Relaxed structures: Ir4GeSi3

The amount of As in Ir4GeSi3 was varied, by putting it in place of one Si atom (site 2 of 3) in cells of 32 and 16 atoms. In each cell the atoms and the lattice relaxed.

Ir4GeSi3 (Pmc21), relaxed in PBEsol (VASP) (doubtful):
{"group": "Pmc2_1", "cell": {"a": 3.321, "b": 12.514, "c": 5.544}, "sites": [["Ge", "2a", 0, 0.1603, 0.1844], ["Ir", "2a", 0, 0.0223, 0.5052], ["Ir", "2a", 0, 0.4779, 0.0045], ["Ir", "2b", 0.5, 0.2305, 0.5006], ["Ir", "2b", 0.5, 0.2789, 0.9919], ["Si", "2a", 0, 0.3433, 0.6821], ["Si", "2b", 0.5, 0.0925, 0.8126], ["Si", "2b", 0.5, 0.4094, 0.3186]]}

As substituting for Si (site 2 of 3) in Ir4GeSi3 (Pmc21), 8.33% As, relaxed in PBEsol (VASP):
32
Lattice="-3.3784 0.0024 -5.5286 3.3784 0.0024 -5.5286 0 -12.447 0.0054" pbc="T T T"
Ir 0 -0.296 -11.015
Si 0 -4.259 -10.059
Ge 0 -10.462 -9.972
Ir 0 -5.968 -8.293
Ir -1.631 -3.467 -8.33
Ir 1.631 -3.467 -8.33
Ir 0 -12.157 -8.234
As 0 -8.264 -7.292
Ge 0 -1.991 -7.238
Si -1.72 -11.33 -6.549
Si 1.72 -11.33 -6.549
Si -1.684 -5.087 -6.527
Si 1.684 -5.087 -6.527
Ir -1.789 -8.989 -5.548
Ir 1.789 -8.989 -5.548
Ir 0 -6.482 -5.515
Ir -1.695 -2.857 -5.515
Ir 1.695 -2.857 -5.515
Ir 0 -0.259 -5.493
Ge 0 -10.412 -4.572
Si 0 -4.224 -4.514
Si -1.665 -7.315 -3.805
Si 1.665 -7.315 -3.805
Si -1.69 -1.133 -3.786
Si 1.69 -1.133 -3.786
Ir -1.569 -9.606 -2.751
Ir 1.569 -9.606 -2.751
Ir 0 -5.922 -2.756
Ir 0 -12.179 -2.737
Ge 0 -2.034 -1.77
Si 0 -8.129 -1.75
Ir 0 -6.469 0.003

As substituting for Si (site 2 of 3) in Ir4GeSi3 (Pmc21), 16.7% As, relaxed in PBEsol (VASP) (doubtful):
16
Lattice="-3.4746 0 0 0 -0.0045 -5.5006 0 -12.2975 -0.0099" pbc="T T T"
Ir -1.737 -8.898 -5.497
Ir -1.737 -2.817 -5.486
Ir 0 -0.294 -5.471
Ge 0 -10.309 -4.506
Si 0 -4.152 -4.509
Si -1.737 -7.169 -3.819
Si -1.737 -1.09 -3.76
Ir 0 -5.864 -2.767
Ir -1.737 -3.433 -2.789
Ir 0 -12.03 -2.73
Ir -1.737 -9.525 -2.736
As 0 -8.141 -1.758
Ge 0 -2.029 -1.745
Si -1.737 -11.252 -1.022
Si -1.737 -5.036 -0.985
Ir 0 -6.382 -0.006
